Relaxed structures: NaTaO3

In NaTaO3, a fraction x of the Na atoms was replaced by K. Every composition used one cell of 10 atoms with 2 of these sites, and the atoms and the lattice relaxed.

NaTaO3 (R-3), relaxed in PW91 (GPAW):
{"group": "R-3", "cell": {"a": 5.379, "c": 15.935}, "sites": [["Na", "6c", 0, 0, 0.3594], ["O", "18f", 0.0106, 0.6125, 0.4291], ["Ta", "6c", 0, 0, 0.153]]}

NaTaO3 (R-3), relaxed in BLYP (SIESTA):
{"group": "R-3", "cell": {"a": 5.434, "c": 16.078}, "sites": [["Na", "6c", 0, 0, 0.3593], ["O", "18f", 0.0099, 0.6119, 0.4292], ["Ta", "6c", 0, 0, 0.1516]]}

KNaTa2O6 (R3), relaxed in PBE (Quantum ESPRESSO):
{"group": "R3", "cell": {"a": 5.444, "c": 17.016}, "sites": [["K", "3a", 0, 0, 0.3634], ["Na", "3a", 0, 0, 0.6397], ["O", "9b", 0.0093, 0.5771, 0.4317], ["O", "9b", 0.0603, 0.3399, 0.9], ["Ta", "3a", 0, 0, 0.1566], ["Ta", "3a", 0, 0, 0.8449]]}

KNaTa2O6 (R3), relaxed in PW91 (GPAW):
{"group": "R3", "cell": {"a": 5.439, "c": 17.011}, "sites": [["K", "3a", 0, 0, 0.6367], ["Na", "3a", 0, 0, 0.3608], ["O", "9b", 0.0065, 0.3932, 0.4333], ["O", "9b", 0.098, 0.7554, 0.9014], ["Ta", "3a", 0, 0, 0.1551], ["Ta", "3a", 0, 0, 0.8433]]}

KNaTa2O6 (R3), relaxed in BLYP (SIESTA):
{"group": "R3", "cell": {"a": 5.497, "c": 17.179}, "sites": [["K", "3a", 0, 0, 0.6371], ["Na", "3a", 0, 0, 0.3602], ["O", "9b", 0.0056, 0.3927, 0.4336], ["O", "9b", 0.0964, 0.7541, 0.9011], ["Ta", "3a", 0, 0, 0.1536], ["Ta", "3a", 0, 0, 0.845]]}

KTaO3 (R-3), relaxed in r2SCAN (VASP):
{"group": "R-3", "cell": {"a": 5.451, "c": 17.82}, "sites": [["K", "6c", 0, 0, 0.3609], ["O", "18f", 0.0069, 0.5838, 0.4353], ["Ta", "6c", 0, 0, 0.1578]]}

KTaO3 (R-3), relaxed in PW91 (GPAW):
{"group": "R-3", "cell": {"a": 5.483, "c": 18.052}, "sites": [["K", "6c", 0, 0, 0.362], ["O", "18f", 0.0063, 0.4222, 0.4358], ["Ta", "6c", 0, 0, 0.1581]]}

KTaO3 (R-3), relaxed in BLYP (SIESTA):
{"group": "R-3", "cell": {"a": 5.544, "c": 18.257}, "sites": [["K", "6c", 0, 0, 0.3622], ["O", "18f", 0.0057, 0.4207, 0.4362], ["Ta", "6c", 0, 0, 0.1563]]}
